Relaxed structures: SrAg2

Films of SrAg2 with (110) faces were cut to different thicknesses. Each has the bulk's composition, and bare surfaces. The in-plane lattice was held at the bulk's, and all atoms relaxed.

The (110) surface of SrAg2 (Imma), 4.0 Å film, relaxed in PBEsol:
6
Lattice="6.0591 0.0008 0 -0.5221 6.0366 0 0 0 16.5673" pbc="T T F"
Ag 1.446 2.444 6.924
Sr 4.655 0.788 7.065
Ag 5.647 4.103 8.102
Ag 1.75 0.228 8.465
Sr 2.742 3.543 9.503
Ag -0.108 1.887 9.643

The (110) surface of SrAg2 (Imma), 6.0 Å film, relaxed in PBEsol:
9
Lattice="6.0591 0.0008 0 -0.5221 6.0366 0 0 0 18.578" pbc="T T F"
Ag 1.538 2.366 6.667
Sr 4.73 0.768 7.323
Ag -0.277 3.975 8.07
Ag 1.637 0.306 8.469
Sr 2.72 3.467 9.289
Ag 5.722 2.117 10.109
Ag 3.484 0.525 10.508
Sr -0.144 5.237 11.255
Ag 1.725 2.195 11.911

The (110) surface of SrAg2 (Imma), 8.0 Å film, relaxed in PBEsol:
12
Lattice="6.0591 0.0008 0 -0.5221 6.0366 0 0 0 20.5887" pbc="T T F"
Ag 1.645 2.414 6.694
Sr 4.719 0.807 7.278
Ag -0.237 3.989 8.033
Ag 1.638 0.351 8.472
Sr 2.772 3.489 9.398
Ag 5.763 2.076 10.074
Ag 3.494 0.549 10.515
Sr -0.095 5.172 11.191
Ag 1.56 2.274 12.117
Ag 2.914 4.672 12.556
Sr 4.539 1.818 13.311
Ag 1.554 0.211 13.894

The (110) surface of SrAg2 (Imma), 10.1 Å film, relaxed in PBEsol:
15
Lattice="6.0591 0.0008 0 -0.5221 6.0366 0 0 0 22.5994" pbc="T T F"
Ag 1.575 2.384 6.699
Sr 4.675 0.786 7.287
Ag -0.269 3.994 8.051
Ag 1.605 0.33 8.489
Sr 2.754 3.496 9.368
Ag 5.776 2.044 10.043
Ag 3.472 0.53 10.496
Sr -0.083 5.151 11.3
Ag 1.589 2.257 12.103
Ag 2.898 4.683 12.557
Sr 4.605 1.798 13.232
Ag 1.55 0.38 14.11
Ag 4.84 4.866 14.549
Sr 1.74 3.478 15.312
Ag 3.599 0.527 15.901
